Computed properties of Ba2CaNi3Sn3Ge6 (Fmm2)

Ba2CaNi3Sn3Ge6 was modelled from SrNiSnGe2 (I4mm) by replacing Sr by Ca, then replacing Ca by Ba, then replacing 33.3% of the Ba by Ca in an ordered pattern.

Method
Structure relaxed by r2SCAN in the program VASP. Relaxed separately: PBEsol (VASP) and the machine-learned potential SevenNet-l3i5.

Computing times, on virtual CPUs of a shared Intel Xeon server
Method | k-points | One run
r2SCAN (VASP) | 5×5×5 | not given
r2SCAN (GPAW) | 5×5×5 | 51 min on 8 CPUs
PBEsol (VASP) | 5×5×5 | not given
rMS-RPBEl (VASP) | 5×5×5 | not given
SevenNet-l3i5 | n/a | under 1 s on 1 CPU
One run is the wall time to compute the 15-atom cell from scratch, at fixed geometry with those k-points, plus any analysis of its bands, orbitals and charges, which differs between methods.

The properties listed below are for a state with no moment on Ni. The density of states is a broadened average over interpolated bands, and can be 20% or more from the value at the Fermi level itself.

Structure
The crystal is orthorhombic (Fmm2). Its primitive cell in POSCAR format:
Ba2CaNi3Sn3Ge6
1.0
-2.2926 2.2926 -5.1237
2.2926 -2.2926 -5.1237
-4.5487 -9.1339 0
Ni Ge Ca Ba Sn
3 6 1 2 3
Direct
0.3225 0.9921 0.3303
0.6587 0.6587 0
0.9921 0.3225 0.6697
0.2442 0.2442 0.5
0.5651 0.915 0.1607
0.915 0.5651 0.8393
0.0757 0.4045 0.1607
0.4045 0.0757 0.8393
0.7442 0.7442 0.5
0.9933 0.9933 0
0.3342 0.6689 0.6652
0.6689 0.3342 0.3348
0.0674 0.7415 0.3259
0.4105 0.4105 0
0.7415 0.0674 0.6741

Properties
Property | r2SCAN | PBEsol | SevenNet-l3i5
Formation energy (eV/atom) | −0.406 | −0.473 | −0.432
Volume per atom (Å³) | 21.43 | 20.85 | 21.96
Bulk modulus (GPa) | n/a | n/a | 63
Density of states within 0.4 eV of E_F (states/eV per atom) | 0.39 | 0.39 | n/a

It has no band gap in r2SCAN.

Stability
At 0 K, SevenNet-l3i5 finds no imaginary vibration in a supercell of 60 atoms. Its r2SCAN energy of mixing from BaNiSnGe2 and CaNiSnGe2 in the I4mm structure is +6 meV/atom.